Relaxed structures: Ni2GeSi

Biaxial strain was applied to Ni2GeSi in the (001) plane. Positive strain is tensile. The atoms and the rest of the lattice relaxed, so that the only stress is the imposed one.

Ni2GeSi (P21), -2.4% biaxial strain in the (001) plane, relaxed in PBEsol (VASP):
{"group": "P2_1", "cell": {"a": 4.476, "b": 4.417, "c": 4.789, "beta": 91.39}, "sites": [["Ge", "2a", 0.3525, 0.6568, 0.9043], ["Ni", "2a", 0.124, 0.1517, 0.8855], ["Ni", "2a", 0.3545, 0.8505, 0.4112], ["Si", "2a", 0.1484, 0.341, 0.4159]]}

Ni2GeSi (P21), -1.2% biaxial strain in the (001) plane, relaxed in PBEsol (VASP):
{"group": "P2_1", "cell": {"a": 4.531, "b": 4.471, "c": 4.688, "beta": 91.34}, "sites": [["Ge", "2a", 0.3496, 0.6544, 0.9055], ["Ni", "2a", 0.1287, 0.1483, 0.889], ["Ni", "2a", 0.351, 0.8546, 0.41], ["Si", "2a", 0.1509, 0.3427, 0.4144]]}

Ni2GeSi (P21), +1.2% biaxial strain in the (001) plane, relaxed in PBEsol (VASP):
{"group": "P2_1", "cell": {"a": 4.523, "b": 4.58, "c": 4.641, "beta": 91.31}, "sites": [["Ge", "2a", 0.0944, 0.8497, 0.6561], ["Ni", "2a", 0.1084, 0.3582, 0.8629], ["Ni", "2a", 0.4052, 0.1371, 0.3428], ["Si", "2a", 0.4114, 0.6551, 0.1555]]}

Ni2GeSi (P21), +2.4% biaxial strain in the (001) plane, relaxed in PBEsol (VASP):
{"group": "P2_1", "cell": {"a": 4.451, "b": 4.634, "c": 4.696, "beta": 91.14}, "sites": [["Ge", "2a", 0.0968, 0.8508, 0.6592], ["Ni", "2a", 0.1102, 0.3601, 0.858], ["Ni", "2a", 0.4002, 0.1345, 0.3374], ["Si", "2a", 0.4082, 0.6546, 0.1578]]}

Ni2GeSi (P21), +2.4% biaxial strain in the (001) plane, other dimensions held, relaxed in PBEsol (VASP):
{"group": "P2_1", "cell": {"a": 4.599, "b": 4.634, "c": 4.696, "beta": 91.35}, "sites": [["Ge", "2a", 0.0941, 0.8486, 0.6562], ["Ni", "2a", 0.1118, 0.3603, 0.8672], ["Ni", "2a", 0.4054, 0.1349, 0.3442], ["Si", "2a", 0.4133, 0.6561, 0.1558]]}
